Tetragonal SnHfGe2 from first principles

This crystal was derived from SnSiGe2 (P-4m2; itself made from SiGe by substitution) by replacing Si by Pb, then replacing Pb by Hf.

Method
Structure relaxed by PBEsol in the program VASP. Relaxed separately: the machine-learned potential MACE-MPA-0.

Computing times, on virtual CPUs of a shared server
Method | k-points | One run
PBEsol (VASP) | 8×8×6 | 85 s on 1 CPU
SCAN (VASP) | 8×8×6 | 2.6 min on 1 CPU
MACE-MPA-0 | n/a | under 1 s on 1 CPU
One run is the wall time to compute the 4-atom cell from scratch, at fixed geometry with those k-points, plus any analysis of its bands, orbitals and charges, which differs between methods.

The density of states is a broadened average over interpolated bands, and can be 20% or more from the value at the Fermi level itself. The Fermi velocity is from interpolated bands, which at times puts it 10 to 20% too low.

Structure
The crystal is tetragonal (P-4m2). Its primitive cell in extended XYZ format, in Å:
4
Lattice="0 4.3122 0 0 0 4.3122 6.1125 0 0" pbc="T T T"
Hf 0 0 0
Ge 1.497 2.156 0
Ge 4.616 0 2.156
Sn 3.056 2.156 2.156

Properties
Property | PBEsol | MACE-MPA-0
Formation energy (eV/atom) | 0.328 | 0.319
Volume per atom (Å³) | 28.42 | 29.11
Bulk modulus (GPa) | n/a | 55
Density of states at E_F (states/eV per atom) | 0.18 | n/a
Highest phonon at Γ (cm⁻¹) | n/a | 172
Mean Fermi velocity (10⁵ m/s) | 3.7 | n/a

It has no band gap in PBEsol, and the states at the Fermi level are mainly Hf d and Ge p.

Stability
At 0 K, local-orbital PBE in the program CP2K finds almost no stiffness against one strain. In PBEsol it is unstable against its elements.